Relaxed structures: Pb2CdSnSe4

A uniaxial stress strained Pb2CdSnSe4 along [0001]. Positive strain is tensile. The atoms and the rest of the lattice relaxed, so that the only stress is the imposed one.

Pb2CdSnSe4 (R3m), relaxed in SCAN+rVV10 (VASP):
{"group": "R3m", "cell": {"a": 4.232, "c": 41.428}, "sites": [["Cd", "3a", 0, 0, 0], ["Pb", "3a", 0, 0, 0.5015], ["Pb", "3a", 0, 0, 0.7471], ["Se", "3a", 0, 0, 0.1231], ["Se", "3a", 0, 0, 0.368], ["Se", "3a", 0, 0, 0.6284], ["Se", "3a", 0, 0, 0.878], ["Sn", "3a", 0, 0, 0.2541]]}

Pb2CdSnSe4 (R3m), relaxed in AM05 (SIESTA):
{"group": "R3m", "cell": {"a": 4.251, "c": 41.363}, "sites": [["Cd", "3a", 0, 0, 0.0009], ["Pb", "3a", 0, 0, 0.2536], ["Pb", "3a", 0, 0, 0.4988], ["Se", "3a", 0, 0, 0.1212], ["Se", "3a", 0, 0, 0.3707], ["Se", "3a", 0, 0, 0.6322], ["Se", "3a", 0, 0, 0.8764], ["Sn", "3a", 0, 0, 0.7462]]}

Pb2CdSnSe4 (R3m), -1.6% uniaxial strain along [0001], relaxed in HSE06 (our DFT code):
{"group": "R3m", "cell": {"a": 4.281, "c": 40.876}, "sites": [["Cd", "3a", 0, 0, 0.9992], ["Pb", "3a", 0, 0, 0.5013], ["Pb", "3a", 0, 0, 0.7468], ["Se", "3a", 0, 0, 0.1237], ["Se", "3a", 0, 0, 0.3684], ["Se", "3a", 0, 0, 0.6286], ["Se", "3a", 0, 0, 0.8786], ["Sn", "3a", 0, 0, 0.2535]]}

Pb2CdSnSe4 (R3m), -1.6% uniaxial strain along [0001], relaxed in PBEsol (our DFT code):
{"group": "R3m", "cell": {"a": 4.239, "c": 40.351}, "sites": [["Cd", "3a", 0, 0, 0.001], ["Pb", "3a", 0, 0, 0.2534], ["Pb", "3a", 0, 0, 0.4987], ["Se", "3a", 0, 0, 0.1211], ["Se", "3a", 0, 0, 0.3712], ["Se", "3a", 0, 0, 0.6319], ["Se", "3a", 0, 0, 0.8763], ["Sn", "3a", 0, 0, 0.7464]]}

Pb2CdSnSe4 (R3m), -1.6% uniaxial strain along [0001], relaxed in r2SCAN (our DFT code):
{"group": "R3m", "cell": {"a": 4.282, "c": 40.944}, "sites": [["Cd", "3a", 0, 0, 0.0009], ["Pb", "3a", 0, 0, 0.2533], ["Pb", "3a", 0, 0, 0.4987], ["Se", "3a", 0, 0, 0.1213], ["Se", "3a", 0, 0, 0.3714], ["Se", "3a", 0, 0, 0.6316], ["Se", "3a", 0, 0, 0.8763], ["Sn", "3a", 0, 0, 0.7465]]}

Pb2CdSnSe4 (R3m), -1.6% uniaxial strain along [0001], relaxed in SCAN+rVV10 (VASP):
{"group": "R3m", "cell": {"a": 4.255, "c": 40.788}, "sites": [["Cd", "3a", 0, 0, 0.9994], ["Pb", "3a", 0, 0, 0.5013], ["Pb", "3a", 0, 0, 0.7469], ["Se", "3a", 0, 0, 0.1235], ["Se", "3a", 0, 0, 0.3683], ["Se", "3a", 0, 0, 0.6286], ["Se", "3a", 0, 0, 0.8783], ["Sn", "3a", 0, 0, 0.2537]]}

Pb2CdSnSe4 (R3m), -0.8% uniaxial strain along [0001], relaxed in HSE06 (our DFT code):
{"group": "R3m", "cell": {"a": 4.27, "c": 41.208}, "sites": [["Cd", "3a", 0, 0, 0.9992], ["Pb", "3a", 0, 0, 0.5013], ["Pb", "3a", 0, 0, 0.7469], ["Se", "3a", 0, 0, 0.1236], ["Se", "3a", 0, 0, 0.3684], ["Se", "3a", 0, 0, 0.6285], ["Se", "3a", 0, 0, 0.8785], ["Sn", "3a", 0, 0, 0.2535]]}

Pb2CdSnSe4 (R3m), -0.8% uniaxial strain along [0001], relaxed in PBEsol (our DFT code):
{"group": "R3m", "cell": {"a": 4.227, "c": 40.679}, "sites": [["Cd", "3a", 0, 0, 0.001], ["Pb", "3a", 0, 0, 0.2533], ["Pb", "3a", 0, 0, 0.4987], ["Se", "3a", 0, 0, 0.1212], ["Se", "3a", 0, 0, 0.3712], ["Se", "3a", 0, 0, 0.6319], ["Se", "3a", 0, 0, 0.8763], ["Sn", "3a", 0, 0, 0.7464]]}

Pb2CdSnSe4 (R3m), -0.8% uniaxial strain along [0001], relaxed in r2SCAN (our DFT code):
{"group": "R3m", "cell": {"a": 4.27, "c": 41.277}, "sites": [["Cd", "3a", 0, 0, 0.9992], ["Pb", "3a", 0, 0, 0.5013], ["Pb", "3a", 0, 0, 0.7468], ["Se", "3a", 0, 0, 0.1237], ["Se", "3a", 0, 0, 0.3684], ["Se", "3a", 0, 0, 0.6285], ["Se", "3a", 0, 0, 0.8786], ["Sn", "3a", 0, 0, 0.2535]]}

Pb2CdSnSe4 (R3m), -0.8% uniaxial strain along [0001], relaxed in SCAN+rVV10 (VASP):
{"group": "R3m", "cell": {"a": 4.243, "c": 41.12}, "sites": [["Cd", "3a", 0, 0, 0.9998], ["Pb", "3a", 0, 0, 0.5015], ["Pb", "3a", 0, 0, 0.7471], ["Se", "3a", 0, 0, 0.1232], ["Se", "3a", 0, 0, 0.368], ["Se", "3a", 0, 0, 0.6283], ["Se", "3a", 0, 0, 0.8781], ["Sn", "3a", 0, 0, 0.254]]}

Pb2CdSnSe4 (R3m), +0.8% uniaxial strain along [0001], relaxed in HSE06 (our DFT code):
{"group": "R3m", "cell": {"a": 4.248, "c": 41.872}, "sites": [["Cd", "3a", 0, 0, 0.0002], ["Pb", "3a", 0, 0, 0.2528], ["Pb", "3a", 0, 0, 0.4984], ["Se", "3a", 0, 0, 0.1219], ["Se", "3a", 0, 0, 0.3719], ["Se", "3a", 0, 0, 0.6318], ["Se", "3a", 0, 0, 0.8767], ["Sn", "3a", 0, 0, 0.7463]]}

Pb2CdSnSe4 (R3m), +0.8% uniaxial strain along [0001], relaxed in PBEsol (our DFT code):
{"group": "R3m", "cell": {"a": 4.203, "c": 41.336}, "sites": [["Cd", "3a", 0, 0, 0.9991], ["Pb", "3a", 0, 0, 0.5013], ["Pb", "3a", 0, 0, 0.7467], ["Se", "3a", 0, 0, 0.1237], ["Se", "3a", 0, 0, 0.3682], ["Se", "3a", 0, 0, 0.6287], ["Se", "3a", 0, 0, 0.8787], ["Sn", "3a", 0, 0, 0.2536]]}

Pb2CdSnSe4 (R3m), +0.8% uniaxial strain along [0001], relaxed in r2SCAN (our DFT code):
{"group": "R3m", "cell": {"a": 4.247, "c": 41.943}, "sites": [["Cd", "3a", 0, 0, 0.9993], ["Pb", "3a", 0, 0, 0.5014], ["Pb", "3a", 0, 0, 0.7469], ["Se", "3a", 0, 0, 0.1236], ["Se", "3a", 0, 0, 0.3683], ["Se", "3a", 0, 0, 0.6284], ["Se", "3a", 0, 0, 0.8784], ["Sn", "3a", 0, 0, 0.2536]]}

Pb2CdSnSe4 (R3m), +0.8% uniaxial strain along [0001], relaxed in SCAN+rVV10 (VASP):
{"group": "R3m", "cell": {"a": 4.221, "c": 41.783}, "sites": [["Cd", "3a", 0, 0, 0.0001], ["Pb", "3a", 0, 0, 0.5017], ["Pb", "3a", 0, 0, 0.7473], ["Se", "3a", 0, 0, 0.123], ["Se", "3a", 0, 0, 0.3678], ["Se", "3a", 0, 0, 0.6281], ["Se", "3a", 0, 0, 0.8778], ["Sn", "3a", 0, 0, 0.2541]]}

Pb2CdSnSe4 (R3m), +1.6% uniaxial strain along [0001], relaxed in HSE06 (our DFT code):
{"group": "R3m", "cell": {"a": 4.241, "c": 42.205}, "sites": [["Cd", "3a", 0, 0, 0.0007], ["Pb", "3a", 0, 0, 0.5022], ["Pb", "3a", 0, 0, 0.7479], ["Se", "3a", 0, 0, 0.1227], ["Se", "3a", 0, 0, 0.3674], ["Se", "3a", 0, 0, 0.6274], ["Se", "3a", 0, 0, 0.8774], ["Sn", "3a", 0, 0, 0.2543]]}

Pb2CdSnSe4 (R3m), +1.6% uniaxial strain along [0001], relaxed in PBEsol (our DFT code):
{"group": "R3m", "cell": {"a": 4.192, "c": 41.664}, "sites": [["Cd", "3a", 0, 0, 0.0008], ["Pb", "3a", 0, 0, 0.2532], ["Pb", "3a", 0, 0, 0.4987], ["Se", "3a", 0, 0, 0.1213], ["Se", "3a", 0, 0, 0.3713], ["Se", "3a", 0, 0, 0.6318], ["Se", "3a", 0, 0, 0.8763], ["Sn", "3a", 0, 0, 0.7464]]}

Pb2CdSnSe4 (R3m), +1.6% uniaxial strain along [0001], relaxed in r2SCAN (our DFT code):
{"group": "R3m", "cell": {"a": 4.237, "c": 42.276}, "sites": [["Cd", "3a", 0, 0, 0.9995], ["Pb", "3a", 0, 0, 0.5015], ["Pb", "3a", 0, 0, 0.747], ["Se", "3a", 0, 0, 0.1235], ["Se", "3a", 0, 0, 0.3682], ["Se", "3a", 0, 0, 0.6283], ["Se", "3a", 0, 0, 0.8783], ["Sn", "3a", 0, 0, 0.2537]]}

Pb2CdSnSe4 (R3m), +1.6% uniaxial strain along [0001], relaxed in SCAN+rVV10 (VASP):
{"group": "R3m", "cell": {"a": 4.212, "c": 42.115}, "sites": [["Cd", "3a", 0, 0, 0.0005], ["Pb", "3a", 0, 0, 0.5023], ["Pb", "3a", 0, 0, 0.7478], ["Se", "3a", 0, 0, 0.1227], ["Se", "3a", 0, 0, 0.3672], ["Se", "3a", 0, 0, 0.6275], ["Se", "3a", 0, 0, 0.8775], ["Sn", "3a", 0, 0, 0.2544]]}

Pb2CdSnSe4 (R3m), +1.6% uniaxial strain along [0001], relaxed in AM05 (SIESTA):
{"group": "R3m", "cell": {"a": 4.229, "c": 42.03}, "sites": [["Cd", "3a", 0, 0, 0.9992], ["Pb", "3a", 0, 0, 0.5012], ["Pb", "3a", 0, 0, 0.7465], ["Se", "3a", 0, 0, 0.1235], ["Se", "3a", 0, 0, 0.3678], ["Se", "3a", 0, 0, 0.6292], ["Se", "3a", 0, 0, 0.8787], ["Sn", "3a", 0, 0, 0.2539]]}

Pb2CdSnSe4 (R3m), +1.6% uniaxial strain along [0001], other dimensions held, relaxed in HSE06 (our DFT code):
{"group": "R3m", "cell": {"a": 4.258, "c": 42.205}, "sites": [["Cd", "3a", 0, 0, 0.9987], ["Pb", "3a", 0, 0, 0.2518], ["Pb", "3a", 0, 0, 0.4973], ["Se", "3a", 0, 0, 0.1229], ["Se", "3a", 0, 0, 0.3731], ["Se", "3a", 0, 0, 0.6331], ["Se", "3a", 0, 0, 0.8776], ["Sn", "3a", 0, 0, 0.7454]]}

Pb2CdSnSe4 (R3m), +1.6% uniaxial strain along [0001], other dimensions held, relaxed in PBEsol (our DFT code):
{"group": "R3m", "cell": {"a": 4.215, "c": 41.664}, "sites": [["Cd", "3a", 0, 0, 0.0008], ["Pb", "3a", 0, 0, 0.2532], ["Pb", "3a", 0, 0, 0.4987], ["Se", "3a", 0, 0, 0.1214], ["Se", "3a", 0, 0, 0.3713], ["Se", "3a", 0, 0, 0.6319], ["Se", "3a", 0, 0, 0.8764], ["Sn", "3a", 0, 0, 0.7464]]}

Pb2CdSnSe4 (R3m), +1.6% uniaxial strain along [0001], other dimensions held, relaxed in r2SCAN (our DFT code):
{"group": "R3m", "cell": {"a": 4.258, "c": 42.276}, "sites": [["Cd", "3a", 0, 0, 0.0005], ["Pb", "3a", 0, 0, 0.5022], ["Pb", "3a", 0, 0, 0.7478], ["Se", "3a", 0, 0, 0.1228], ["Se", "3a", 0, 0, 0.3674], ["Se", "3a", 0, 0, 0.6275], ["Se", "3a", 0, 0, 0.8776], ["Sn", "3a", 0, 0, 0.2543]]}

Pb2CdSnSe4 (R3m), +1.6% uniaxial strain along [0001], other dimensions held, relaxed in SCAN+rVV10 (VASP):
{"group": "R3m", "cell": {"a": 4.233, "c": 42.115}, "sites": [["Cd", "3a", 0, 0, 0.998], ["Pb", "3a", 0, 0, 0.2514], ["Pb", "3a", 0, 0, 0.4971], ["Se", "3a", 0, 0, 0.1235], ["Se", "3a", 0, 0, 0.3733], ["Se", "3a", 0, 0, 0.6335], ["Se", "3a", 0, 0, 0.878], ["Sn", "3a", 0, 0, 0.7452]]}
